Relaxed structures: P3N5

In P3N5, every P atom was replaced by As or Sb. Each began in the structure of P3N5, and the atoms and the lattice relaxed within its symmetry.

P3N5 (C2/c), relaxed in HSE06 (VASP):
{"group": "C2/c", "cell": {"a": 8.104, "b": 5.854, "c": 9.15, "beta": 115.69}, "sites": [["N", "4a", 0, 0, 0], ["N", "8f", 0.1285, 0.3619, 0.1889], ["N", "8f", 0.145, 0.3538, 0.8994], ["P", "4e", 0, 0.4839, 0.25], ["P", "8f", 0.1337, 0.2041, 0.0545]]}

P3N5 (C2/c), relaxed in PBEsol (VASP):
{"group": "C2/c", "cell": {"a": 8.158, "b": 5.867, "c": 9.209, "beta": 115.84}, "sites": [["N", "4a", 0, 0, 0], ["N", "8f", 0.1328, 0.3619, 0.1922], ["N", "8f", 0.1447, 0.3556, 0.9003], ["P", "4e", 0, 0.4825, 0.25], ["P", "8f", 0.1345, 0.2041, 0.0555]]}

P3N5 (C2/c), relaxed in vdW-DF2 (VASP):
{"group": "C2/c", "cell": {"a": 8.229, "b": 5.913, "c": 9.276, "beta": 115.72}, "sites": [["N", "4a", 0, 0, 0], ["N", "8f", 0.1312, 0.3603, 0.1917], ["N", "8f", 0.1454, 0.3561, 0.9002], ["P", "4e", 0, 0.4817, 0.25], ["P", "8f", 0.1332, 0.2035, 0.0554]]}

As3N5 (C2/c), unstable to distortion according to a learned potential, relaxed in PBEsol (VASP):
{"group": "C2/c", "cell": {"a": 8.897, "b": 6.21, "c": 9.943, "beta": 115.93}, "sites": [["As", "4e", 0, 0.4744, 0.25], ["As", "8f", 0.1399, 0.2022, 0.0633], ["N", "4a", 0, 0, 0], ["N", "8f", 0.1449, 0.3632, 0.9059], ["N", "8f", 0.1612, 0.3645, 0.2145]]}

As3N5 (C2/c), unstable to distortion according to a learned potential, relaxed in vdW-DF2 (VASP):
{"group": "C2/c", "cell": {"a": 9.083, "b": 6.337, "c": 10.205, "beta": 115.83}, "sites": [["As", "4e", 0, 0.4732, 0.25], ["As", "8f", 0.1379, 0.2026, 0.0621], ["N", "4a", 0, 0, 0], ["N", "8f", 0.1462, 0.3657, 0.9064], ["N", "8f", 0.1622, 0.363, 0.2147]]}

Sb3N5 (C2/c), unstable to distortion according to a learned potential, relaxed in PBEsol (VASP):
{"group": "C2/c", "cell": {"a": 10.74, "b": 5.811, "c": 10.26, "beta": 120.22}, "sites": [["N", "4b", 0, 0.5, 0], ["N", "8f", 0.1376, 0.1285, 0.4238], ["N", "8f", 0.1844, 0.1528, 0.7549], ["Sb", "4e", 0, 0.0639, 0.75], ["Sb", "8f", 0.1848, 0.3631, 0.5981]]}

Sb3N5 (C2/c), unstable to distortion according to a learned potential, relaxed in r2SCAN (VASP):
{"group": "C2/c", "cell": {"a": 10.668, "b": 5.818, "c": 10.24, "beta": 120.1}, "sites": [["N", "4b", 0, 0.5, 0], ["N", "8f", 0.1378, 0.1283, 0.4235], ["N", "8f", 0.1833, 0.1501, 0.7521], ["Sb", "4e", 0, 0.0615, 0.75], ["Sb", "8f", 0.1838, 0.362, 0.5972]]}

Sb3N5 (C2/c), unstable to distortion according to a learned potential, relaxed in vdW-DF2 (VASP):
{"group": "C2/c", "cell": {"a": 10.999, "b": 6.014, "c": 10.572, "beta": 120.06}, "sites": [["N", "4b", 0, 0.5, 0], ["N", "8f", 0.137, 0.1335, 0.419], ["N", "8f", 0.1832, 0.1541, 0.7537], ["Sb", "4e", 0, 0.0623, 0.75], ["Sb", "8f", 0.1815, 0.3581, 0.596]]}

As3N5 (C2/c), held on the lattice of P3N5, relaxed in HSE06 (VASP):
{"group": "C2/c", "cell": {"a": 8.104, "b": 5.854, "c": 9.15, "beta": 115.69}, "sites": [["As", "4e", 0, 0.4437, 0.25], ["As", "8f", 0.1578, 0.1873, 0.0811], ["N", "4a", 0, 0, 0], ["N", "8f", 0.1315, 0.3897, 0.9234], ["N", "8f", 0.1945, 0.3149, 0.2596]]}

As3N5 (C2/c), held on the lattice of P3N5, relaxed in PBEsol (VASP):
{"group": "C2/c", "cell": {"a": 8.158, "b": 5.867, "c": 9.209, "beta": 115.84}, "sites": [["As", "4e", 0, 0.4391, 0.25], ["As", "8f", 0.1607, 0.1855, 0.084], ["N", "4a", 0, 0, 0], ["N", "8f", 0.1312, 0.3938, 0.9261], ["N", "8f", 0.2002, 0.3128, 0.2655]]}

As3N5 (C2/c), held on the lattice of P3N5, relaxed in r2SCAN (VASP):
{"group": "C2/c", "cell": {"a": 8.114, "b": 5.851, "c": 9.16, "beta": 115.77}, "sites": [["As", "4e", 0, 0.44, 0.25], ["As", "8f", 0.1585, 0.1872, 0.0818], ["N", "4a", 0, 0, 0], ["N", "8f", 0.1314, 0.3927, 0.9247], ["N", "8f", 0.1968, 0.3103, 0.2628]]}

As3N5 (C2/c), held on the lattice of P3N5, relaxed in vdW-DF2 (VASP):
{"group": "C2/c", "cell": {"a": 8.23, "b": 5.913, "c": 9.277, "beta": 115.72}, "sites": [["As", "4e", 0, 0.4334, 0.25], ["As", "8f", 0.1597, 0.1852, 0.0834], ["N", "4a", 0, 0, 0], ["N", "8f", 0.1323, 0.399, 0.9281], ["N", "8f", 0.2008, 0.3, 0.2694]]}
